Crystal record: IrCoZnGa (F-43m)

This crystal was modelled from IrRhZnGa (F-43m) by replacing Rh by Co.

How was it computed?
VASP relaxed the cell in PBEsol, with PBE PAW potentials (Co, Zn, Ga_d, Ir), a 450 eV cutoff, Gaussian smearing of 0.1 eV. A copy was also relaxed with the machine-learned potential PET-OMat-S, SCAN+rVV10 (VASP) and LDA (GPAW).

Computing times, on virtual CPUs of a shared Intel Xeon server
Method | k-points | One run
PBEsol (VASP) | 11×11×11 | not given
LDA (GPAW) | 11×11×11 | 70 s on 2 CPUs
SCAN+rVV10 (VASP) | 11×11×11 | not given
RPA@r2SCAN (VASP) | n/a | not given
PET-OMat-S | n/a | under 1 s on 1 CPU
PBEsol+DMFT (w2dynamics) | 18×18×18 | not given
One run is the wall time to compute the 4-atom cell from scratch, at fixed geometry with those k-points, plus any analysis of its bands, orbitals and charges, which differs between methods. The RPA's time for a cell covers about twenty starts of its program, on the primitive cell and several k-meshes, which count as one run. DMFT's k-points and times are for primitive cells, which can have fewer atoms, and one run covers its bands and all the iterations of its loop.

The properties listed below are for a state with no moment on Co. SCAN+rVV10 is the meta-GGA SCAN with nonlocal correlation for dispersion forces. The density of states is a broadened average over interpolated bands, and can be 20% or more from the value at the Fermi level itself.

Where are the atoms?
data_IrCoZnGa
_symmetry_space_group_name_H-M 'F-43m'
_symmetry_Int_Tables_number 216
_cell_length_a 5.863
_cell_length_b 5.863
_cell_length_c 5.863
_cell_angle_alpha 90
_cell_angle_beta 90
_cell_angle_gamma 90
loop_
_atom_site_label
_atom_site_fract_x
_atom_site_fract_y
_atom_site_fract_z
Zn1 0.25 0.25 0.25
Ga1 0.25 0.25 0.75
Co1 0 0 0
Ir1 0 0 0.5

What does the calculation predict?
Property | PBEsol | PET-OMat-S | SCAN+rVV10 | LDA
Formation energy (eV/atom) | −0.273 | −0.249 | −0.269 | −0.287
Volume per atom (Å³) | 12.59 | 13.14 | 12.31 | 12.27
Bulk modulus (GPa) | 219 | 186 | n/a | n/a
Density of states at E_F (states/eV per atom) | 0.42 | n/a | 0.30 | 0.42
Shear modulus (GPa) | 85 | 75 | n/a | n/a
Debye temperature from elasticity (K) | 371 | 350 | n/a | n/a
Highest phonon at Γ (cm⁻¹) | 231 | 218 | n/a | n/a

It has no band gap in PBEsol, and the states at the Fermi level are mainly Co d and Ir d. Dynamical mean-field theory (PBEsol+DMFT in w2dynamics; U = 7.3 eV and J = 0.88 eV on Co d) describes the paramagnet at 600 K. Such results depend on U and J. The paramagnet is a Fermi liquid. It has a mass enhancement of 1.4 and no large unscreened d moment.

What is known of its stability?
At 0 K, PBEsol finds no imaginary vibration at the zone centre. The RPA's numerical error is about 5 meV per atom in a crystal with a clear gap and 15 in one without, or at times three times that, so it doesn't resolve smaller differences. Its formation energies count from magnetic elements whose own energies can be 0.1 to 0.2 eV per atom off. In RPA@r2SCAN (VASP), at the PBEsol geometry and so with some strain energy, this crystal's formation energy from the elements is −0.281 eV/atom.